Relaxed structures from a DFT study of W on Sn's site in SnO2 (P42/mnm)

They can include metastable forms and reference structures, such as a clean host or a free molecule. Learned potentials proposed many of the starting structures, and made any amorphous part.

A periodic cell (O48Sn23W, charge +2), relaxed in DD-RSH-CAM:
72
Lattice="9.5187 0 0 0 9.5187 0 0 0 9.6027" pbc="T T T"
Sn 4.759 0.001 -0.001
Sn 0.001 4.759 0
O 8.63 0.886 1.434
O 0.89 8.631 1.435
O 3.812 0.917 1.595
Sn 2.388 2.387 1.609
Sn 7.115 2.405 1.591
O 0.92 3.813 1.596
O 5.679 3.847 1.601
O 3.845 5.673 1.601
O 8.601 5.706 1.595
Sn 2.406 7.114 1.592
Sn 7.132 7.132 1.608
O 5.708 8.603 1.595
Sn 0.001 0 3.218
Sn 4.76 0 3.199
O 1.425 1.426 3.179
O 6.28 1.408 3.183
O 8.112 3.238 3.184
O 3.302 3.298 3.203
Sn 0 4.759 3.199
Sn 4.76 4.76 3.211
O 6.219 6.221 3.202
O 1.408 6.28 3.184
O 3.242 8.11 3.184
O 8.094 8.094 3.178
O 3.84 0.94 4.801
O 8.597 0.922 4.799
Sn 2.377 2.377 4.8
Sn 7.145 2.373 4.8
O 0.941 3.841 4.801
O 5.698 3.822 4.8
O 3.822 5.696 4.8
O 8.579 5.678 4.801
Sn 2.374 7.145 4.8
Sn 7.142 7.142 4.799
O 0.924 8.597 4.798
O 5.68 8.58 4.8
Sn 0.001 0 6.38
Sn 4.76 0 6.403
O 1.426 1.426 6.42
O 6.279 1.409 6.416
O 8.111 3.239 6.416
O 3.301 3.299 6.397
Sn 0 4.76 6.404
Sn 4.76 4.76 6.389
O 6.219 6.22 6.396
O 1.408 6.28 6.416
O 3.242 8.11 6.416
O 8.094 8.093 6.419
O 3.812 0.916 8.006
Sn 2.388 2.387 7.991
Sn 7.115 2.404 8.008
O 0.92 3.812 8.007
O 5.678 3.846 7.999
O 3.844 5.674 7.999
O 8.602 5.707 8.007
Sn 2.405 7.114 8.008
Sn 7.132 7.132 7.989
O 5.708 8.603 8.006
O 8.633 0.884 8.16
O 0.891 8.631 8.162
W 0.001 0 9.601
O 1.381 1.382 9.601
O 6.2 1.47 9.601
O 3.282 3.275 9.602
O 8.055 3.316 9.601
Sn 4.761 4.759 9.601
O 1.47 6.199 9.602
O 6.24 6.243 9.6
O 3.32 8.049 9.601
O 8.138 8.137 9.6

A periodic cell (O48Sn23W), relaxed in DD-RSH-CAM:
72
Lattice="9.5187 0 0 0 9.5187 0 0 0 9.6027" pbc="T T T"
O 6.203 1.455 -0.001
O 8.067 3.314 -0.001
O 3.818 0.919 1.597
O 8.618 0.901 1.596
Sn 2.378 2.377 1.608
Sn 7.157 2.362 1.595
O 0.922 3.818 1.596
O 5.693 3.828 1.593
O 3.827 5.691 1.592
O 8.598 5.7 1.596
Sn 7.142 7.142 1.608
Sn 2.363 7.157 1.593
O 0.907 8.619 1.596
O 5.703 8.6 1.597
Sn 0.001 -0.001 3.21
Sn 4.76 0 3.2
O 6.221 1.441 3.199
O 1.471 1.468 3.206
O 3.317 3.316 3.196
O 8.079 3.298 3.199
Sn 0 4.759 3.2
Sn 4.76 4.759 3.196
O 1.441 6.221 3.197
O 6.202 6.203 3.196
O 8.057 8.044 3.206
O 3.303 8.075 3.197
O 3.858 0.949 4.8
O 8.587 0.931 4.8
Sn 2.391 2.391 4.8
Sn 7.139 2.38 4.801
O 5.69 3.829 4.8
O 0.95 3.857 4.8
O 3.829 5.689 4.8
O 8.569 5.659 4.799
Sn 2.38 7.139 4.799
Sn 7.129 7.127 4.8
O 0.934 8.589 4.8
O 5.667 8.572 4.8
Sn 0 0.001 6.39
Sn 4.76 0 6.399
O 6.219 1.443 6.403
O 1.467 1.472 6.394
O 3.317 3.316 6.403
O 8.078 3.299 6.403
Sn 0 4.759 6.399
Sn 4.759 4.76 6.404
O 1.441 6.221 6.401
O 6.202 6.203 6.404
O 8.053 8.048 6.394
O 3.302 8.076 6.4
O 3.817 0.919 8.002
O 8.616 0.903 8.004
Sn 2.378 2.377 7.992
Sn 7.156 2.363 8.007
O 0.922 3.819 8.003
O 5.693 3.828 8.007
O 3.826 5.691 8.007
O 8.599 5.701 8.003
Sn 7.142 7.141 7.992
Sn 2.363 7.157 8.004
O 0.905 8.621 8.004
O 5.703 8.6 8.003
W 0.001 0 9.601
Sn 4.76 0 9.601
O 1.394 1.395 9.601
O 3.285 3.278 9.601
Sn 0 4.76 9.601
Sn 4.76 4.759 9.601
O 1.454 6.205 9.6
O 6.237 6.238 9.601
O 3.317 8.064 9.6
O 8.126 8.125 9.601

A periodic cell (O48Sn23W, charge +1, atomic moments summing to 1 μB), relaxed in DD-RSH-CAM:
72
Lattice="9.5187 0 0 0 9.5187 0 0 0 9.6027" pbc="T T T"
O 3.813 0.918 1.594
O 8.635 0.885 1.553
Sn 2.384 2.383 1.611
Sn 7.143 2.376 1.594
O 0.92 3.814 1.594
O 5.688 3.832 1.593
O 3.833 5.686 1.593
O 8.602 5.706 1.594
Sn 2.377 7.142 1.594
Sn 7.136 7.135 1.612
O 0.887 8.634 1.554
O 5.706 8.6 1.594
Sn 0.001 0 3.219
Sn 4.76 0 3.199
O 1.448 1.447 3.194
O 6.244 1.428 3.192
O 3.31 3.308 3.199
O 8.091 3.276 3.192
Sn 0 4.76 3.199
Sn 4.76 4.759 3.199
O 1.43 6.242 3.192
O 6.211 6.21 3.199
O 3.279 8.089 3.192
O 8.072 8.071 3.194
O 3.843 0.94 4.798
O 8.592 0.928 4.803
Sn 2.382 2.382 4.798
Sn 7.141 2.378 4.8
O 0.941 3.843 4.798
O 5.693 3.827 4.798
O 3.828 5.692 4.798
O 8.579 5.676 4.798
Sn 2.378 7.141 4.8
Sn 7.138 7.137 4.799
O 0.929 8.591 4.803
O 5.678 8.579 4.798
Sn 0 0 6.385
Sn 4.76 0 6.397
O 1.448 1.447 6.402
O 6.241 1.43 6.407
O 3.31 3.308 6.398
O 8.089 3.279 6.407
Sn 0 4.759 6.397
Sn 4.76 4.759 6.396
O 1.431 6.239 6.407
O 6.211 6.21 6.398
O 3.281 8.087 6.407
O 8.072 8.071 6.402
O 3.812 0.917 8.002
O 8.634 0.886 8.043
Sn 2.382 2.382 7.984
Sn 7.143 2.377 8.005
O 0.919 3.813 8.002
O 5.688 3.832 8.002
O 3.833 5.686 8.002
O 8.603 5.707 8.002
Sn 2.378 7.142 8.005
Sn 7.137 7.137 7.985
O 0.888 8.632 8.043
O 5.707 8.601 8.002
W 0.001 -0.001 9.599
Sn 4.76 0 9.599
O 1.377 1.377 9.6
O 6.218 1.445 9.601
O 3.276 3.272 9.599
O 8.074 3.301 9.601
Sn 0.001 4.76 9.599
Sn 4.76 4.759 9.599
O 1.447 6.217 9.601
O 6.247 6.244 9.599
O 3.303 8.072 9.601
O 8.142 8.142 9.601
